Relaxed structures: Nb2N

In Nb2N, every Nb atom was replaced by Ti, Mo or Ta. Each began in the structure of Nb2N, and the atoms and the lattice relaxed within its symmetry.

Nb2N (P-31m), relaxed in r2SCAN (our DFT code):
{"group": "P-31m", "cell": {"a": 5.299, "c": 4.984}, "sites": [["N", "1a", 0, 0, 0], ["N", "2d", "1/3", "2/3", 0.5], ["Nb", "6k", 0, 0.3339, 0.2482]]}

Nb2N (P-31m), relaxed in rMS-RPBEl (VASP):
{"group": "P-31m", "cell": {"a": 5.292, "c": 4.98}, "sites": [["N", "1a", 0, 0, 0], ["N", "2d", "1/3", "2/3", 0.5], ["Nb", "6k", 0, 0.3337, 0.2487]]}

Nb2N (P-31m), relaxed in LAK (VASP):
{"group": "P-31m", "cell": {"a": 5.354, "c": 5.033}, "sites": [["N", "1a", 0, 0, 0], ["N", "2d", "1/3", "2/3", 0.5], ["Nb", "6k", 0, 0.3342, 0.2478]]}

Ti2N (P-31m), relaxed in LDA (Quantum ESPRESSO):
{"group": "P-31m", "cell": {"a": 5.079, "c": 4.683}, "sites": [["N", "1a", 0, 0, 0], ["N", "2d", "1/3", "2/3", 0.5], ["Ti", "6k", 0, 0.3331, 0.253]]}

Ti2N (P-31m), relaxed in rMS-RPBEl (VASP):
{"group": "P-31m", "cell": {"a": 5.189, "c": 4.769}, "sites": [["N", "1a", 0, 0, 0], ["N", "2d", "1/3", "2/3", 0.5], ["Ti", "6k", 0, 0.3331, 0.2525]]}

Ti2N (P-31m), relaxed in LAK (VASP):
{"group": "P-31m", "cell": {"a": 5.218, "c": 4.801}, "sites": [["N", "1a", 0, 0, 0], ["N", "2d", "1/3", "2/3", 0.5], ["Ti", "6k", 0, 0.3329, 0.2525]]}

Mo2N (P-31m), relaxed in LDA (Quantum ESPRESSO):
{"group": "P-31m", "cell": {"a": 5.08, "c": 4.753}, "sites": [["Mo", "6k", 0, 0.3254, 0.2518], ["N", "1a", 0, 0, 0], ["N", "2d", "1/3", "2/3", 0.5]]}

Mo2N (P-31m), relaxed in rMS-RPBEl (VASP):
{"group": "P-31m", "cell": {"a": 5.131, "c": 4.812}, "sites": [["Mo", "6k", 0, 0.3249, 0.2515], ["N", "1a", 0, 0, 0], ["N", "2d", "1/3", "2/3", 0.5]]}

Mo2N (P-31m), relaxed in LAK (VASP):
{"group": "P-31m", "cell": {"a": 5.195, "c": 4.855}, "sites": [["Mo", "6k", 0, 0.3232, 0.2518], ["N", "1a", 0, 0, 0], ["N", "2d", "1/3", "2/3", 0.5]]}

Ta2N (P-31m), relaxed in LDA (Quantum ESPRESSO):
{"group": "P-31m", "cell": {"a": 5.215, "c": 4.876}, "sites": [["N", "1a", 0, 0, 0], ["N", "2d", "1/3", "2/3", 0.5], ["Ta", "6k", 0, 0.3333, 0.2472]]}

Ta2N (P-31m), relaxed in rMS-RPBEl (VASP):
{"group": "P-31m", "cell": {"a": 5.287, "c": 4.933}, "sites": [["N", "1a", 0, 0, 0], ["N", "2d", "1/3", "2/3", 0.5], ["Ta", "6k", 0, 0.3335, 0.2467]]}

Ta2N (P-31m), relaxed in LAK (VASP):
{"group": "P-31m", "cell": {"a": 5.343, "c": 4.978}, "sites": [["N", "1a", 0, 0, 0], ["N", "2d", "1/3", "2/3", 0.5], ["Ta", "6k", 0, 0.3337, 0.2462]]}

Mo2N (P-31m), held on the lattice of Nb2N, relaxed in r2SCAN (our DFT code):
{"group": "P-31m", "cell": {"a": 5.299, "c": 4.983}, "sites": [["Mo", "6k", 0, 0.3193, 0.2576], ["N", "1a", 0, 0, 0], ["N", "2d", "1/3", "2/3", 0.5]]}

Mo2N (P-31m), held on the lattice of Nb2N, relaxed in PBEsol (our DFT code):
{"group": "P-31m", "cell": {"a": 5.263, "c": 4.951}, "sites": [["Mo", "6k", 0, 0.3208, 0.2578], ["N", "1a", 0, 0, 0], ["N", "2d", "1/3", "2/3", 0.5]]}

Mo2N (P-31m), held on the lattice of Nb2N, relaxed in LDA (Quantum ESPRESSO):
{"group": "P-31m", "cell": {"a": 5.234, "c": 4.925}, "sites": [["Mo", "6k", 0, 0.3209, 0.2576], ["N", "1a", 0, 0, 0], ["N", "2d", "1/3", "2/3", 0.5]]}

Mo2N (P-31m), held on the lattice of Nb2N, relaxed in rMS-RPBEl (VASP):
{"group": "P-31m", "cell": {"a": 5.292, "c": 4.979}, "sites": [["Mo", "6k", 0, 0.3202, 0.2573], ["N", "1a", 0, 0, 0], ["N", "2d", "1/3", "2/3", 0.5]]}

Mo2N (P-31m), held on the lattice of Nb2N, relaxed in LAK (VASP):
{"group": "P-31m", "cell": {"a": 5.354, "c": 5.033}, "sites": [["Mo", "6k", 0, 0.3182, 0.2574], ["N", "1a", 0, 0, 0], ["N", "2d", "1/3", "2/3", 0.5]]}
